Trigonal Pd3Cu2AgIn2 from first principles

This crystal was modelled from Pd3Au2AgIn2 (R3m; itself made from Pd2AuIn by substitution) by replacing Au by Cu.

Method
r2SCAN: meta-GGA DFT (our DFT code), gave the structure
HSE06: hybrid DFT (our DFT code), relaxed for itself
SevenNet-0: machine-learned potential, relaxed for itself

Computing times, on virtual CPUs of a shared AMD EPYC server
Method | k-points | One run
r2SCAN (our DFT code) | 11×11×11 | 4.2 min on 1 CPU
r2SCAN (VASP) | 11×11×11 | not given
r2SCAN (our DFT code, second run) | 11×11×11 | 3.3 min on 2 CPUs
HISS (our DFT code) | 9×9×9 | 82 s on 16 CPUs
HSE06 (our DFT code) | 9×9×9 | 70 s on 16 CPUs
SevenNet-0 | n/a | under 1 s on 1 CPU
One run is the wall time to compute the 8-atom cell from scratch, at fixed geometry with those k-points, plus any analysis of its bands, orbitals and charges, which differs between methods.

A machine-learned potential finds that this structure, once disturbed, distorts and gains at least 22 meV per atom. HSE06 tends to make a metal's bands too wide and its moments too large, so a GGA is often nearer to measurement. The density of states is a broadened average over interpolated bands, and can be 20% or more from the value at the Fermi level itself.

Structure
Trigonal, R3m (No. 160, hexagonal axes), with a = 4.454 Å, c = 21.856 Å
Pd 3a (0, 0, 0.6262), 3a (0, 0, 0.8736), 3a (0, 0, 0.3763)
Ag 3a (0, 0, 0.1237)
In 3a (0, 0, 0.9971), 3a (0, 0, 0.5030)
Cu 3a (0, 0, 0.2514), 3a (0, 0, 0.7487)

Stability
At 0 K, SevenNet-0 finds almost no stiffness against one strain.

Properties
Method | Formation energy (eV/atom) | Volume per atom (Å³) | Density of states at E_F (states/eV per atom)
r2SCAN | −0.301 | 15.64 | 0.34
HSE06 | −0.423 | 15.89 | 0.30
SevenNet-0 | −0.283 | 16.13 | n/a

It has no band gap in r2SCAN. It has none in HISS or HSE06 either.